Relaxed structures: MgZn2S2Se

Biaxial strain was applied to MgZn2S2Se in the (0001) plane. Positive strain is tensile. Indices refer to the conventional cell of the ordered crystal (P3m1). The atoms and the rest of the lattice relaxed, so that the only stress is the imposed one.

MgZn2S2Se (P3m1), relaxed in PBE (VASP):
{"group": "P3m1", "cell": {"a": 3.98, "c": 9.739}, "sites": [["Mg", "1b", "1/3", "2/3", 0.3342], ["S", "1b", "1/3", "2/3", 0.0804], ["S", "1c", "2/3", "1/3", 0.4187], ["Se", "1a", 0, 0, 0.7507], ["Zn", "1a", 0, 0, 0.0055], ["Zn", "1c", "2/3", "1/3", 0.6606]]}

MgZn2S2Se (P3m1), relaxed in revPBE (GPAW):
{"group": "P3m1", "cell": {"a": 4.014, "c": 9.823}, "sites": [["Mg", "1b", "1/3", "2/3", 0.3344], ["S", "1b", "1/3", "2/3", 0.0805], ["S", "1c", "2/3", "1/3", 0.4187], ["Se", "1a", 0, 0, 0.7505], ["Zn", "1a", 0, 0, 0.0051], ["Zn", "1c", "2/3", "1/3", 0.6607]]}

MgZn2S2Se (P3m1), relaxed in LAK (VASP):
{"group": "P3m1", "cell": {"a": 3.979, "c": 9.725}, "sites": [["Mg", "1b", "1/3", "2/3", 0.3339], ["S", "1b", "1/3", "2/3", 0.0814], ["S", "1c", "2/3", "1/3", 0.4169], ["Se", "1a", 0, 0, 0.7506], ["Zn", "1a", 0, 0, 0.0063], ["Zn", "1c", "2/3", "1/3", 0.6609]]}

MgZn2S2Se (P3m1), relaxed in vdW-DF-C09 (SIESTA):
{"group": "P3m1", "cell": {"a": 3.963, "c": 9.7}, "sites": [["Mg", "1b", "1/3", "2/3", 0.3337], ["S", "1b", "1/3", "2/3", 0.0794], ["S", "1c", "2/3", "1/3", 0.4194], ["Se", "1a", 0, 0, 0.7511], ["Zn", "1a", 0, 0, 0.0051], ["Zn", "1c", "2/3", "1/3", 0.6612]]}

MgZn2S2Se (P3m1), -3% biaxial strain in the (0001) plane, relaxed in PBE (VASP):
{"group": "P3m1", "cell": {"a": 3.86, "c": 9.937}, "sites": [["Mg", "1b", "1/3", "2/3", 0.3309], ["S", "1b", "1/3", "2/3", 0.0827], ["S", "1c", "2/3", "1/3", 0.4222], ["Se", "1a", 0, 0, 0.7539], ["Zn", "1a", 0, 0, 0.0024], ["Zn", "1c", "2/3", "1/3", 0.6579]]}

MgZn2S2Se (P3m1), -3% biaxial strain in the (0001) plane, relaxed in revPBE (GPAW):
{"group": "P3m1", "cell": {"a": 3.894, "c": 10.012}, "sites": [["Mg", "1b", "1/3", "2/3", 0.3312], ["S", "1b", "1/3", "2/3", 0.0826], ["S", "1c", "2/3", "1/3", 0.422], ["Se", "1a", 0, 0, 0.7536], ["Zn", "1a", 0, 0, 0.0023], ["Zn", "1c", "2/3", "1/3", 0.6582]]}

MgZn2S2Se (P3m1), -3% biaxial strain in the (0001) plane, relaxed in LAK (VASP):
{"group": "P3m1", "cell": {"a": 3.86, "c": 9.925}, "sites": [["Mg", "1b", "1/3", "2/3", 0.3312], ["S", "1b", "1/3", "2/3", 0.0841], ["S", "1c", "2/3", "1/3", 0.4209], ["Se", "1a", 0, 0, 0.7537], ["Zn", "1a", 0, 0, 0.0022], ["Zn", "1c", "2/3", "1/3", 0.6579]]}

MgZn2S2Se (P3m1), -3% biaxial strain in the (0001) plane, relaxed in vdW-DF-C09 (SIESTA):
{"group": "P3m1", "cell": {"a": 3.844, "c": 9.917}, "sites": [["Mg", "1b", "1/3", "2/3", 0.3302], ["S", "1b", "1/3", "2/3", 0.0822], ["S", "1c", "2/3", "1/3", 0.4232], ["Se", "1a", 0, 0, 0.7547], ["Zn", "1a", 0, 0, 0.0017], ["Zn", "1c", "2/3", "1/3", 0.6579]]}

MgZn2S2Se (P3m1), -1.5% biaxial strain in the (0001) plane, relaxed in PBE (VASP):
{"group": "P3m1", "cell": {"a": 3.92, "c": 9.837}, "sites": [["Mg", "1b", "1/3", "2/3", 0.3325], ["S", "1b", "1/3", "2/3", 0.0815], ["S", "1c", "2/3", "1/3", 0.4204], ["Se", "1a", 0, 0, 0.7523], ["Zn", "1a", 0, 0, 0.004], ["Zn", "1c", "2/3", "1/3", 0.6593]]}

MgZn2S2Se (P3m1), -1.5% biaxial strain in the (0001) plane, relaxed in revPBE (GPAW):
{"group": "P3m1", "cell": {"a": 3.954, "c": 9.916}, "sites": [["Mg", "1b", "1/3", "2/3", 0.3328], ["S", "1b", "1/3", "2/3", 0.0815], ["S", "1c", "2/3", "1/3", 0.4203], ["Se", "1a", 0, 0, 0.752], ["Zn", "1a", 0, 0, 0.0038], ["Zn", "1c", "2/3", "1/3", 0.6595]]}

MgZn2S2Se (P3m1), -1.5% biaxial strain in the (0001) plane, relaxed in LAK (VASP):
{"group": "P3m1", "cell": {"a": 3.919, "c": 9.822}, "sites": [["Mg", "1b", "1/3", "2/3", 0.3329], ["S", "1b", "1/3", "2/3", 0.083], ["S", "1c", "2/3", "1/3", 0.4192], ["Se", "1a", 0, 0, 0.7521], ["Zn", "1a", 0, 0, 0.0036], ["Zn", "1c", "2/3", "1/3", 0.6593]]}

MgZn2S2Se (P3m1), -1.5% biaxial strain in the (0001) plane, relaxed in vdW-DF-C09 (SIESTA):
{"group": "P3m1", "cell": {"a": 3.904, "c": 9.805}, "sites": [["Mg", "1b", "1/3", "2/3", 0.332], ["S", "1b", "1/3", "2/3", 0.0807], ["S", "1c", "2/3", "1/3", 0.4213], ["Se", "1a", 0, 0, 0.7529], ["Zn", "1a", 0, 0, 0.0034], ["Zn", "1c", "2/3", "1/3", 0.6596]]}

MgZn2S2Se (P3m1), +1.5% biaxial strain in the (0001) plane, relaxed in PBE (VASP):
{"group": "P3m1", "cell": {"a": 4.04, "c": 9.646}, "sites": [["Mg", "1b", "1/3", "2/3", 0.3358], ["S", "1b", "1/3", "2/3", 0.0794], ["S", "1c", "2/3", "1/3", 0.4171], ["Se", "1a", 0, 0, 0.7492], ["Zn", "1a", 0, 0, 0.0067], ["Zn", "1c", "2/3", "1/3", 0.6618]]}

MgZn2S2Se (P3m1), +1.5% biaxial strain in the (0001) plane, relaxed in revPBE (GPAW):
{"group": "P3m1", "cell": {"a": 4.075, "c": 9.733}, "sites": [["Mg", "1b", "1/3", "2/3", 0.336], ["S", "1b", "1/3", "2/3", 0.0797], ["S", "1c", "2/3", "1/3", 0.4172], ["Se", "1a", 0, 0, 0.7491], ["Zn", "1a", 0, 0, 0.0063], ["Zn", "1c", "2/3", "1/3", 0.6618]]}

MgZn2S2Se (P3m1), +1.5% biaxial strain in the (0001) plane, relaxed in LAK (VASP):
{"group": "P3m1", "cell": {"a": 4.039, "c": 9.644}, "sites": [["Mg", "1b", "1/3", "2/3", 0.3357], ["S", "1b", "1/3", "2/3", 0.0809], ["S", "1c", "2/3", "1/3", 0.4158], ["Se", "1a", 0, 0, 0.7492], ["Zn", "1a", 0, 0, 0.0069], ["Zn", "1c", "2/3", "1/3", 0.6615]]}

MgZn2S2Se (P3m1), +1.5% biaxial strain in the (0001) plane, relaxed in vdW-DF-C09 (SIESTA):
{"group": "P3m1", "cell": {"a": 4.022, "c": 9.603}, "sites": [["Mg", "1b", "1/3", "2/3", 0.3357], ["S", "1b", "1/3", "2/3", 0.0784], ["S", "1c", "2/3", "1/3", 0.4175], ["Se", "1a", 0, 0, 0.7494], ["Zn", "1a", 0, 0, 0.0065], ["Zn", "1c", "2/3", "1/3", 0.6625]]}

MgZn2S2Se (P3m1), +3% biaxial strain in the (0001) plane, relaxed in PBE (VASP):
{"group": "P3m1", "cell": {"a": 4.099, "c": 9.556}, "sites": [["Mg", "1b", "1/3", "2/3", 0.3373], ["S", "1b", "1/3", "2/3", 0.0786], ["S", "1c", "2/3", "1/3", 0.4155], ["Se", "1a", 0, 0, 0.7479], ["Zn", "1a", 0, 0, 0.0079], ["Zn", "1c", "2/3", "1/3", 0.6628]]}

MgZn2S2Se (P3m1), +3% biaxial strain in the (0001) plane, relaxed in revPBE (GPAW):
{"group": "P3m1", "cell": {"a": 4.135, "c": 9.648}, "sites": [["Mg", "1b", "1/3", "2/3", 0.3374], ["S", "1b", "1/3", "2/3", 0.079], ["S", "1c", "2/3", "1/3", 0.4158], ["Se", "1a", 0, 0, 0.7478], ["Zn", "1a", 0, 0, 0.0073], ["Zn", "1c", "2/3", "1/3", 0.6627]]}

MgZn2S2Se (P3m1), +3% biaxial strain in the (0001) plane, relaxed in LAK (VASP):
{"group": "P3m1", "cell": {"a": 4.098, "c": 9.567}, "sites": [["Mg", "1b", "1/3", "2/3", 0.3376], ["S", "1b", "1/3", "2/3", 0.0807], ["S", "1c", "2/3", "1/3", 0.4148], ["Se", "1a", 0, 0, 0.7479], ["Zn", "1a", 0, 0, 0.0072], ["Zn", "1c", "2/3", "1/3", 0.6617]]}

MgZn2S2Se (P3m1), +3% biaxial strain in the (0001) plane, relaxed in vdW-DF-C09 (SIESTA):
{"group": "P3m1", "cell": {"a": 4.082, "c": 9.507}, "sites": [["Mg", "1b", "1/3", "2/3", 0.3373], ["S", "1b", "1/3", "2/3", 0.0773], ["S", "1c", "2/3", "1/3", 0.4157], ["Se", "1a", 0, 0, 0.748], ["Zn", "1a", 0, 0, 0.0082], ["Zn", "1c", "2/3", "1/3", 0.6636]]}

MgZn2S2Se (P3m1), +3% biaxial strain in the (0001) plane, other dimensions held, relaxed in PBE (VASP):
{"group": "P3m1", "cell": {"a": 4.099, "c": 9.739}, "sites": [["Mg", "1b", "1/3", "2/3", 0.3363], ["S", "1b", "1/3", "2/3", 0.0796], ["S", "1c", "2/3", "1/3", 0.4172], ["Se", "1a", 0, 0, 0.7488], ["Zn", "1a", 0, 0, 0.0062], ["Zn", "1c", "2/3", "1/3", 0.6618]]}

MgZn2S2Se (P3m1), +3% biaxial strain in the (0001) plane, other dimensions held, relaxed in revPBE (GPAW):
{"group": "P3m1", "cell": {"a": 4.135, "c": 9.823}, "sites": [["Mg", "1b", "1/3", "2/3", 0.3364], ["S", "1b", "1/3", "2/3", 0.0799], ["S", "1c", "2/3", "1/3", 0.4173], ["Se", "1a", 0, 0, 0.7486], ["Zn", "1a", 0, 0, 0.0059], ["Zn", "1c", "2/3", "1/3", 0.6618]]}

MgZn2S2Se (P3m1), +3% biaxial strain in the (0001) plane, other dimensions held, relaxed in LAK (VASP):
{"group": "P3m1", "cell": {"a": 4.098, "c": 9.726}, "sites": [["Mg", "1b", "1/3", "2/3", 0.3361], ["S", "1b", "1/3", "2/3", 0.0809], ["S", "1c", "2/3", "1/3", 0.4159], ["Se", "1a", 0, 0, 0.7487], ["Zn", "1a", 0, 0, 0.0065], ["Zn", "1c", "2/3", "1/3", 0.662]]}

MgZn2S2Se (P3m1), +3% biaxial strain in the (0001) plane, other dimensions held, relaxed in vdW-DF-C09 (SIESTA):
{"group": "P3m1", "cell": {"a": 4.082, "c": 9.7}, "sites": [["Mg", "1b", "1/3", "2/3", 0.3363], ["S", "1b", "1/3", "2/3", 0.0785], ["S", "1c", "2/3", "1/3", 0.4176], ["Se", "1a", 0, 0, 0.7489], ["Zn", "1a", 0, 0, 0.0063], ["Zn", "1c", "2/3", "1/3", 0.6625]]}
